Relaxed structures: CH4N2O

Hydrostatic pressure was applied to CH4N2O. The atoms and the lattice relaxed at each pressure.

CH4N2O (Pnma), relaxed in rVV10 (VASP) (doubtful: two programs disagree under rVV10):
{"group": "Pnma", "cell": {"a": 7.447, "b": 7.212, "c": 4.721}, "sites": [["C", "4c", 0.098, 0.75, 0.8514], ["H", "8d", 0.079, 0.0311, 0.79], ["H", "8d", 0.1607, 0.5931, 0.5026], ["N", "8d", 0.1368, 0.5889, 0.7148], ["O", "4c", 0.0357, 0.75, 0.1036]]}

CH4N2O (Pnma), relaxed in LDA (our DFT code):
{"group": "Pnma", "cell": {"a": 7.335, "b": 6.893, "c": 4.664}, "sites": [["C", "4c", 0.0979, 0.75, 0.8481], ["H", "8d", 0.0737, 0.0437, 0.7933], ["H", "8d", 0.1735, 0.5828, 0.5046], ["N", "8d", 0.1376, 0.5824, 0.7171], ["O", "4c", 0.0292, 0.75, 0.0975]]}

CH4N2O (Pnma), at 2 GPa, relaxed in HSE06+D3 (VASP) (doubtful: two programs disagree under rVV10):
{"group": "Pnma", "cell": {"a": 7.036, "b": 7.109, "c": 4.706}, "sites": [["C", "4c", 0.0983, 0.75, 0.6486], ["H", "8d", 0.0782, 0.0326, 0.7102], ["H", "8d", 0.1655, 0.5933, 0.9943], ["N", "8d", 0.1375, 0.5889, 0.7845], ["O", "4c", 0.0337, 0.75, 0.3988]]}

CH4N2O (Pnma), at 2 GPa, relaxed in rVV10 (VASP) (doubtful: two programs disagree under rVV10):
{"group": "Pnma", "cell": {"a": 6.924, "b": 7.232, "c": 4.654}, "sites": [["C", "4c", 0.1003, 0.75, 0.6455], ["H", "8d", 0.0784, 0.0303, 0.711], ["H", "8d", 0.1603, 0.5965, 0.0026], ["N", "8d", 0.1391, 0.5902, 0.7864], ["O", "4c", 0.0382, 0.75, 0.3865]]}

CH4N2O (Pnma), at 2 GPa, relaxed in r2SCAN+D3(BJ) (our DFT code) (doubtful: two programs disagree under rVV10):
{"group": "Pnma", "cell": {"a": 6.852, "b": 7.247, "c": 4.638}, "sites": [["C", "4c", 0.0995, 0.75, 0.643], ["H", "8d", 0.0781, 0.0273, 0.7092], ["H", "8d", 0.1582, 0.5991, 0.9997], ["N", "8d", 0.1385, 0.592, 0.7843], ["O", "4c", 0.0383, 0.75, 0.387]]}

CH4N2O (Pnma), at 2 GPa, relaxed in LDA (our DFT code):
{"group": "Pnma", "cell": {"a": 6.826, "b": 6.929, "c": 4.584}, "sites": [["C", "4c", 0.1005, 0.75, 0.6495], ["H", "8d", 0.073, 0.0425, 0.7094], ["H", "8d", 0.1686, 0.5879, 0.0061], ["N", "8d", 0.1388, 0.5843, 0.7869], ["O", "4c", 0.0353, 0.75, 0.3903]]}

CH4N2O (Pnma), at 4 GPa, relaxed in HSE06+D3 (VASP) (doubtful: two programs disagree under rVV10):
{"group": "Pnma", "cell": {"a": 6.71, "b": 7.106, "c": 4.627}, "sites": [["C", "4c", 0.1008, 0.75, 0.6457], ["H", "8d", 0.078, 0.0326, 0.7109], ["H", "8d", 0.1626, 0.596, 0.0008], ["N", "8d", 0.139, 0.5895, 0.7861], ["O", "4c", 0.0384, 0.75, 0.3885]]}

CH4N2O (Pnma), at 4 GPa, relaxed in rVV10 (VASP) (doubtful: two programs disagree under rVV10):
{"group": "Pnma", "cell": {"a": 6.638, "b": 7.219, "c": 4.601}, "sites": [["C", "4c", 0.1022, 0.75, 0.644], ["H", "8d", 0.0781, 0.0306, 0.7119], ["H", "8d", 0.1601, 0.5983, 0.0065], ["N", "8d", 0.1409, 0.5905, 0.7876], ["O", "4c", 0.0401, 0.75, 0.3805]]}

CH4N2O (Pnma), at 4 GPa, relaxed in r2SCAN+D3(BJ) (our DFT code) (doubtful: two programs disagree under rVV10):
{"group": "Pnma", "cell": {"a": 6.579, "b": 7.217, "c": 4.578}, "sites": [["C", "4c", 0.1018, 0.75, 0.6416], ["H", "8d", 0.0781, 0.0281, 0.71], ["H", "8d", 0.1576, 0.6003, 0.0044], ["N", "8d", 0.1406, 0.5919, 0.7859], ["O", "4c", 0.041, 0.75, 0.3807]]}

CH4N2O (Pnma), at 4 GPa, relaxed in LDA (our DFT code):
{"group": "Pnma", "cell": {"a": 6.543, "b": 6.936, "c": 4.531}, "sites": [["C", "4c", 0.1024, 0.75, 0.6477], ["H", "8d", 0.0728, 0.0422, 0.7107], ["H", "8d", 0.1668, 0.5907, 0.0112], ["N", "8d", 0.1402, 0.5852, 0.7884], ["O", "4c", 0.0384, 0.75, 0.3831]]}

CH4N2O (Pnma), at 6 GPa, relaxed in HSE06+D3 (VASP) (doubtful: two programs disagree under rVV10):
{"group": "Pnma", "cell": {"a": 6.499, "b": 7.102, "c": 4.561}, "sites": [["C", "4c", 0.1028, 0.75, 0.6433], ["H", "8d", 0.0781, 0.0324, 0.7114], ["H", "8d", 0.1599, 0.5986, 0.0059], ["N", "8d", 0.1405, 0.59, 0.7873], ["O", "4c", 0.0417, 0.75, 0.3807]]}

CH4N2O (Pnma), at 6 GPa, relaxed in rVV10 (VASP) (doubtful: two programs disagree under rVV10):
{"group": "Pnma", "cell": {"a": 6.463, "b": 7.182, "c": 4.567}, "sites": [["C", "4c", 0.1028, 0.75, 0.6441], ["H", "8d", 0.0767, 0.0317, 0.7144], ["H", "8d", 0.1646, 0.5986, 0.0084], ["N", "8d", 0.1425, 0.5901, 0.7885], ["O", "4c", 0.0391, 0.75, 0.3785]]}

CH4N2O (Pnma), at 6 GPa, relaxed in r2SCAN+D3(BJ) (our DFT code) (doubtful: two programs disagree under rVV10):
{"group": "Pnma", "cell": {"a": 6.395, "b": 7.177, "c": 4.537}, "sites": [["C", "4c", 0.1031, 0.75, 0.6406], ["H", "8d", 0.0774, 0.0294, 0.7116], ["H", "8d", 0.16, 0.6009, 0.0068], ["N", "8d", 0.1424, 0.5914, 0.7865], ["O", "4c", 0.0414, 0.75, 0.3769]]}

CH4N2O (Pnma), at 6 GPa, relaxed in LDA (our DFT code):
{"group": "Pnma", "cell": {"a": 6.35, "b": 6.931, "c": 4.488}, "sites": [["C", "4c", 0.1041, 0.75, 0.6461], ["H", "8d", 0.0728, 0.0422, 0.7114], ["H", "8d", 0.1653, 0.5928, 0.0149], ["N", "8d", 0.1414, 0.5856, 0.7894], ["O", "4c", 0.0409, 0.75, 0.3775]]}
